Relaxed structures: MoPt3Ni3

In MoPt3Ni3, one Ni atom in 12 was replaced by Co, Zn or Pd. All runs used one cell of 28 atoms, in which the atoms and the lattice relaxed.

MoPt3Ni3 (P63/m), relaxed in PBEsol:
{"group": "P6_3/m", "cell": {"a": 7.024, "c": 4.296}, "sites": [["Mo", "2c", "1/3", "2/3", 0.25], ["Ni", "6h", 0.1054, 0.6183, 0.75], ["Pt", "6h", 0.0518, 0.797, 0.25]]}

Co substituting for Ni in MoPt3Ni3 (P63/m), 1 in 12, spin-polarized, relaxed in r2SCAN:
28
Lattice="7.0566 0.0047 0 -3.5243 6.1174 0 0 0 8.6385" pbc="T T T"
Pt 5.432 0.315 1.073
Pt 1.083 1.247 1.084
Mo 3.527 2.038 1.065
Ni -0.964 2.975 1.083
Ni 1.438 3.784 1.08
Pt 4.07 4.564 1.08
Ni -0.457 5.462 1.083
Ni 4 0.665 3.239
Pt -0.551 1.557 3.239
Ni 2.093 2.335 3.239
Co 4.493 3.174 3.239
Mo 0.011 4.069 3.239
Pt 2.442 4.885 3.239
Pt -1.895 5.802 3.239
Pt 5.432 0.315 5.406
Pt 1.083 1.247 5.395
Mo 3.527 2.038 5.414
Ni -0.964 2.975 5.396
Ni 1.438 3.784 5.399
Pt 4.07 4.564 5.399
Ni -0.457 5.462 5.396
Ni 3.992 0.656 7.559
Pt -0.538 1.565 7.559
Ni 2.091 2.333 7.559
Ni 4.5 3.141 7.559
Mo 0.002 4.081 7.559
Pt 2.452 4.868 7.559
Pt -1.897 5.81 7.559

Co substituting for Ni in MoPt3Ni3 (P63/m), 1 in 12, spin-polarized, relaxed in PBEsol:
28
Lattice="7.0196 0.0013 0 -3.5087 6.0869 0 0 0 8.5849" pbc="T T T"
Pt 5.411 0.31 1.072
Pt 1.076 1.238 1.074
Mo 3.519 2.036 1.099
Ni -0.971 2.964 1.079
Ni 1.429 3.764 1.073
Pt 4.046 4.545 1.071
Ni -0.462 5.449 1.076
Ni 3.968 0.634 3.219
Pt -0.542 1.538 3.219
Ni 2.074 2.32 3.219
Co 4.486 3.127 3.219
Mo -0.006 4.045 3.219
Pt 2.444 4.839 3.219
Pt -1.907 5.768 3.219
Mo 3.519 2.036 5.34
Pt 5.411 0.31 5.366
Pt 1.076 1.238 5.365
Ni -0.971 2.964 5.359
Ni 1.429 3.764 5.366
Pt 4.046 4.545 5.368
Ni -0.462 5.449 5.362
Ni 3.975 0.646 7.512
Pt -0.534 1.555 7.512
Ni 2.077 2.329 7.512
Ni 4.479 3.126 7.512
Mo 0.001 4.062 7.512
Pt 2.438 4.853 7.512
Pt -1.897 5.782 7.512

Zn substituting for Ni in MoPt3Ni3 (P63/m), 1 in 12, relaxed in r2SCAN:
28
Lattice="7.1061 0.0184 0 -3.5372 6.0782 0 0 0 8.6775" pbc="T T T"
Mo 3.511 2.007 0.981
Pt 5.467 0.339 1.081
Pt 1.076 1.232 1.085
Ni -0.943 2.965 1.075
Ni 1.466 3.77 1.087
Pt 4.102 4.53 1.088
Ni -0.445 5.437 1.082
Ni 4.031 0.725 3.254
Pt -0.529 1.586 3.254
Ni 2.107 2.346 3.254
Zn 4.525 3.182 3.254
Mo 0.083 4.099 3.254
Pt 2.478 4.907 3.254
Pt -1.865 5.783 3.254
Pt 5.467 0.339 5.427
Pt 1.076 1.232 5.423
Ni -0.943 2.965 5.433
Ni 1.466 3.77 5.422
Pt 4.102 4.53 5.42
Ni -0.445 5.437 5.426
Mo 3.511 2.007 5.527
Ni 4.013 0.621 7.593
Pt -0.55 1.532 7.593
Ni 2.095 2.289 7.593
Ni 4.529 3.115 7.593
Mo 0.019 4.041 7.593
Pt 2.473 4.826 7.593
Pt -1.909 5.742 7.593

Zn substituting for Ni in MoPt3Ni3 (P63/m), 1 in 12, relaxed in PBEsol:
28
Lattice="7.0657 0.0145 0 -3.5203 6.0575 0 0 0 8.6356" pbc="T T T"
Mo 3.496 2 0.983
Pt 5.443 0.332 1.076
Pt 1.068 1.223 1.079
Ni -0.951 2.949 1.073
Ni 1.458 3.751 1.08
Pt 4.073 4.521 1.081
Ni -0.446 5.421 1.077
Ni 4.004 0.705 3.238
Pt -0.521 1.568 3.238
Ni 2.09 2.337 3.238
Zn 4.502 3.161 3.238
Mo 0.073 4.081 3.238
Pt 2.463 4.887 3.238
Pt -1.871 5.761 3.238
Pt 5.443 0.332 5.401
Pt 1.068 1.223 5.397
Ni -0.951 2.949 5.404
Ni 1.458 3.751 5.396
Pt 4.073 4.521 5.396
Ni -0.446 5.421 5.399
Mo 3.496 2 5.494
Ni 3.991 0.617 7.556
Pt -0.543 1.523 7.556
Ni 2.079 2.29 7.556
Ni 4.513 3.11 7.556
Mo 0.015 4.028 7.556
Pt 2.462 4.817 7.556
Pt -1.906 5.729 7.556

Pd substituting for Ni in MoPt3Ni3 (P63/m), 1 in 12, relaxed in r2SCAN:
28
Lattice="7.1096 0.0032 0 -3.552 6.1099 0 0 0 8.6712" pbc="T T T"
Mo 3.53 2.026 1.027
Pt 4.077 4.569 1.041
Pt 5.467 0.35 1.09
Pt 1.1 1.248 1.067
Ni -0.958 2.988 1.066
Ni 1.45 3.794 1.085
Ni -0.466 5.463 1.084
Ni 4.021 0.576 3.252
Pt -0.45 1.517 3.252
Ni 2.08 2.317 3.252
Pd 4.554 3.1 3.252
Mo 0.035 4.074 3.252
Pt 2.458 4.886 3.252
Pt -1.901 5.803 3.252
Pt 5.467 0.35 5.413
Pt 1.1 1.248 5.436
Ni -0.958 2.988 5.438
Ni 1.45 3.794 5.418
Ni -0.466 5.463 5.419
Mo 3.53 2.026 5.476
Pt 4.077 4.569 5.463
Ni 4.018 0.645 7.587
Pt -0.545 1.569 7.587
Ni 2.105 2.34 7.587
Ni 4.515 3.123 7.587
Mo -0.002 4.078 7.587
Pt 2.43 4.887 7.587
Pt -1.912 5.791 7.587

Pd substituting for Ni in MoPt3Ni3 (P63/m), 1 in 12, relaxed in PBEsol:
28
Lattice="7.0694 0.0012 0 -3.5336 6.0868 0 0 0 8.6303" pbc="T T T"
Mo 3.513 2.017 1.028
Pt 4.052 4.556 1.039
Pt 5.444 0.34 1.084
Pt 1.089 1.237 1.064
Ni -0.961 2.971 1.061
Ni 1.445 3.773 1.078
Ni -0.464 5.446 1.079
Ni 3.998 0.576 3.236
Pt -0.455 1.509 3.236
Ni 2.062 2.313 3.236
Pd 4.528 3.093 3.236
Mo 0.031 4.057 3.236
Pt 2.447 4.871 3.236
Pt -1.9 5.783 3.236
Pt 5.444 0.34 5.389
Pt 1.089 1.237 5.409
Mo 3.513 2.017 5.445
Ni -0.961 2.971 5.411
Ni 1.445 3.773 5.394
Pt 4.052 4.556 5.434
Ni -0.464 5.446 5.394
Ni 3.996 0.637 7.551
Pt -0.539 1.557 7.551
Ni 2.087 2.335 7.551
Ni 4.498 3.115 7.551
Mo -0.003 4.062 7.551
Pt 2.424 4.871 7.551
Pt -1.91 5.774 7.551
